Monoclinic SnPbSi from first principles

This crystal was modelled from SnGeSi (Pm; itself made from Ge by substitution) by replacing Ge by Pb.

How was it computed?
Structure relaxed by PBE in the program VASP. Also run on that structure: LAK (VASP). Relaxed separately: the machine-learned potential PET-MAD-S 1.6.

Computing times, on virtual CPUs of a shared server
Method | k-points | One run
PBE (VASP) | 6×8×3 | 2.9 min on 12 CPUs
LAK (VASP) | 6×8×3 | 3.9 min on 8 CPUs
PET-MAD-S 1.6 | n/a | under 1 s on 1 CPU
One run is the wall time to compute the 12-atom cell from scratch, at fixed geometry with those k-points, plus any analysis of its bands, orbitals and charges, which differs between methods.

The density of states is a broadened average over interpolated bands, and can be 20% or more from the value at the Fermi level itself.

Where are the atoms?
The crystal is monoclinic (Pm). Its primitive cell in POSCAR format:
SnPbSi
1.0
-6.4761 0 -0.0102
0 -4.485 0
0.022 0 13.4722
Si Pb Sn
4 4 4
Direct
0.5259 0.5 0.1831
0.734 0.5 0.33
0.2359 0 0.4836
0.5244 0.5 0.8384
0.0155 0 0.0041
0.2836 0 0.1837
0.0095 0 0.6504
0.2871 0 0.8271
0.7308 0.5 0.0103
0.9632 0 0.3391
0.4668 0.5 0.4843
0.7234 0.5 0.6658

What does the calculation predict?
Method | Formation energy (eV/atom) | Volume per atom (Å³) | Bulk modulus (GPa) | Density of states within 0.4 eV of E_F (states/eV per atom)
PBE | 0.263 | 32.61 | n/a | 0.19
PET-MAD-S 1.6 | 0.239 | 31.57 | 46 | n/a
LAK | n/a | n/a | n/a | 0.12

It has no band gap in PBE, and the states at the Fermi level are mainly Pb p and Sn p.

What is known of its stability?
At 0 K, PET-MAD-S 1.6 finds no imaginary vibration in a supercell of 48 atoms. In PBE it is unstable against its elements.